Relaxed structures: Ti2WMoTe8

In Ti2WMoTe8, one Mo atom in 4 was replaced by Cr, Nb or Ta. All runs used one cell of 48 atoms, in which the atoms and the lattice relaxed.

Ti2WMoTe8 (Pmm2), relaxed in rVV10:
{"group": "Pmm2", "cell": {"a": 3.666, "b": 13.877, "c": 6.446}, "sites": [["Mo", "1d", 0.5, 0.5, 0.6714], ["Te", "2g", 0, 0.1339, 0.1676], ["Te", "2g", 0, 0.3698, 0.8289], ["Te", "2h", 0.5, 0.1264, 0.6698], ["Te", "2h", 0.5, 0.3709, 0.3348], ["Ti", "1b", 0, 0.5, 0.1636], ["Ti", "1c", 0.5, 0, 0.3164], ["W", "1a", 0, 0, 0.8462]]}

Cr substituting for Mo in Ti2WMoTe8 (Pmm2), 1 in 4, spin-polarized, relaxed in rVV10:
{"group": "Amm2", "cell": {"a": 13.854, "b": 14.717, "c": 12.881}, "sites": [["Cr", "2b", 0.5, 0, 0.7924], ["Mo", "2b", 0.5, 0, 0.292], ["Mo", "4e", 0.5, 0.243, 0.2934], ["Te", "4c", 0.1262, 0, 0.2906], ["Te", "4c", 0.1269, 0, 0.7904], ["Te", "4c", 0.3674, 0, 0.4585], ["Te", "4c", 0.3711, 0, 0.9543], ["Te", "8f", 0.127, 0.25, 0.2909], ["Te", "8f", 0.1337, 0.1251, 0.5424], ["Te", "8f", 0.1337, 0.1249, 0.0419], ["Te", "8f", 0.3695, 0.2498, 0.9567], ["Te", "8f", 0.3696, 0.1231, 0.2096], ["Te", "8f", 0.3754, 0.1263, 0.7099], ["Ti", "2a", 0, 0, 0.4677], ["Ti", "2a", 0, 0, 0.9665], ["Ti", "4d", 0, 0.2499, 0.9673], ["Ti", "4e", 0.5, 0.1234, 0.5361], ["Ti", "4e", 0.5, 0.1242, 0.0407], ["W", "4d", 0, 0.1252, 0.7036], ["W", "4d", 0, 0.1256, 0.203]]}

Nb substituting for Mo in Ti2WMoTe8 (Pmm2), 1 in 4, relaxed in rVV10:
{"group": "Amm2", "cell": {"a": 13.887, "b": 14.714, "c": 12.904}, "sites": [["Mo", "2b", 0.5, 0, 0.2894], ["Mo", "4e", 0.5, 0.2447, 0.2888], ["Nb", "2b", 0.5, 0, 0.7911], ["Te", "4c", 0.1261, 0, 0.2905], ["Te", "4c", 0.1268, 0, 0.7902], ["Te", "4c", 0.3689, 0, 0.9604], ["Te", "4c", 0.3709, 0, 0.4582], ["Te", "8f", 0.1262, 0.25, 0.7902], ["Te", "8f", 0.1332, 0.1251, 0.0415], ["Te", "8f", 0.1335, 0.125, 0.5417], ["Te", "8f", 0.3685, 0.1234, 0.2108], ["Te", "8f", 0.3701, 0.1286, 0.7081], ["Te", "8f", 0.3711, 0.2487, 0.9562], ["Ti", "2a", 0, 0, 0.4673], ["Ti", "2a", 0, 0, 0.9663], ["Ti", "4d", 0, 0.2498, 0.4667], ["Ti", "4e", 0.5, 0.1246, 0.0462], ["Ti", "4e", 0.5, 0.1266, 0.5395], ["W", "4d", 0, 0.1245, 0.7028], ["W", "4d", 0, 0.125, 0.2026]]}

Ta substituting for Mo in Ti2WMoTe8 (Pmm2), 1 in 4, relaxed in rVV10:
{"group": "Amm2", "cell": {"a": 13.888, "b": 14.719, "c": 12.905}, "sites": [["Mo", "2b", 0.5, 0, 0.2898], ["Mo", "4e", 0.5, 0.2435, 0.2895], ["Ta", "2b", 0.5, 0, 0.7913], ["Te", "4c", 0.126, 0, 0.2905], ["Te", "4c", 0.1268, 0, 0.7903], ["Te", "4c", 0.3697, 0, 0.96], ["Te", "4c", 0.3702, 0, 0.4581], ["Te", "8f", 0.1261, 0.25, 0.2902], ["Te", "8f", 0.1333, 0.1251, 0.0414], ["Te", "8f", 0.1334, 0.125, 0.5418], ["Te", "8f", 0.3682, 0.1232, 0.2108], ["Te", "8f", 0.3708, 0.249, 0.9562], ["Te", "8f", 0.3709, 0.1288, 0.7082], ["Ti", "2a", 0, 0, 0.4675], ["Ti", "2a", 0, 0, 0.9664], ["Ti", "4d", 0, 0.2499, 0.4667], ["Ti", "4e", 0.5, 0.1256, 0.0467], ["Ti", "4e", 0.5, 0.126, 0.5381], ["W", "4d", 0, 0.1245, 0.7028], ["W", "4d", 0, 0.125, 0.2024]]}
